Cubic Ta6IrRh from first principles

Ta6IrRh was modelled from Mo3Ir (Pm-3n) by making a 1 + 1 superlattice of Ir and Rh (001) planes, then replacing Mo by Ta.

How was it computed?
r2SCAN: meta-GGA DFT (our DFT code), gave the structure
HSE06: hybrid DFT (our DFT code), relaxed for itself
PBEsol: plane-wave DFT (our DFT code), relaxed for itself
HISS+SOC: hybrid DFT (our DFT code), relaxed for itself

Computing times, on virtual CPUs of a shared AMD EPYC server
Method | k-points | One run
r2SCAN (our DFT code) | 8×8×8 | 51 s on 1 CPU
r2SCAN (VASP) | 8×8×8 | not given
PBEsol (our DFT code) | 8×8×8 | 33 s on 1 CPU
MGGAC (VASP) | 8×8×8 | not given
r2SCAN+SOC (our DFT code) | 8×8×8 | 59 s on 2 CPUs
HSE06 (our DFT code) | 7×7×7 | 54 s on 8 CPUs
HISS+SOC (our DFT code) | 7×7×7 | 7.4 min on 16 CPUs
One run is the wall time to compute the 8-atom cell from scratch, at fixed geometry with those k-points, plus any analysis of its bands, orbitals and charges, which differs between methods.

HSE06 tends to make a metal's bands too wide and its moments too large, so a GGA is often nearer to measurement. HISS+SOC tends to make a metal's bands too wide and its moments too large, so a GGA is often nearer to measurement. HISS is a doubly range-separated hybrid on PBE, with exact exchange only at middle range. The density of states is a broadened average over interpolated bands, and can be 20% or more from the value at the Fermi level itself.

Where are the atoms?
The crystal is cubic (Pm-3). Its primitive cell in POSCAR format:
Ta6IrRh
1.0
5.1389 0 0
0 5.1389 0
0 0 5.1389
Ta Rh Ir
6 1 1
Direct
0.7497 0 0.5
0.2503 0 0.5
0.5 0.2503 0
0.5 0.7497 0
0 0.5 0.7497
0 0.5 0.2503
0 0 0
0.5 0.5 0.5

What does the calculation predict?
Formation energy (eV/atom): r2SCAN gives −0.447, HSE06 gives −0.522, PBEsol gives −0.402
Volume per atom (Å³): r2SCAN gives 16.96, HSE06 gives 16.91, PBEsol gives 16.70, HISS+SOC gives 16.79
Bulk modulus (GPa): HSE06 gives 253, PBEsol gives 252
Density of states at E_F (states/eV per atom): r2SCAN gives 0.37, HSE06 gives 0.28, PBEsol gives 0.46, HISS+SOC gives 0.26
Shear modulus (GPa): HSE06 gives 135, PBEsol gives 124
Debye temperature from elasticity (K): HSE06 gives 364, PBEsol gives 350

It has no band gap in r2SCAN, and the states at the Fermi level are mainly Ta d. It has none in HSE06 or HISS+SOC either.

What is known of its stability?
At 0 K, PBEsol finds no imaginary vibration at the zone centre.